Relaxed structures: WO3

In WO3, a fraction x of the W atoms was replaced by Mo. Every composition used one cell of 12 atoms with 3 of these sites, and the atoms and the lattice relaxed.

WO3 (P6/mmm), relaxed in PBE+U (VASP):
{"group": "P6/mmm", "cell": {"a": 7.457, "c": 3.834}, "sites": [["O", "3g", 0, 0.5, 0.5], ["O", "6l", 0.2145, 0.429, 0], ["W", "3f", 0, 0.5, 0]]}

MoW2O9 (Cmmm), unstable to distortion according to a learned potential, relaxed in PBE+U (VASP):
{"group": "Cmmm", "cell": {"a": 7.454, "b": 12.885, "c": 3.828}, "sites": [["Mo", "2b", 0, 0.5, 0], ["O", "2c", 0, 0.5, 0.5], ["O", "4f", 0.25, 0.25, 0.5], ["O", "4i", 0, 0.214, 0], ["O", "8p", 0.1774, 0.3929, 0], ["W", "4e", 0.25, 0.25, 0]]}
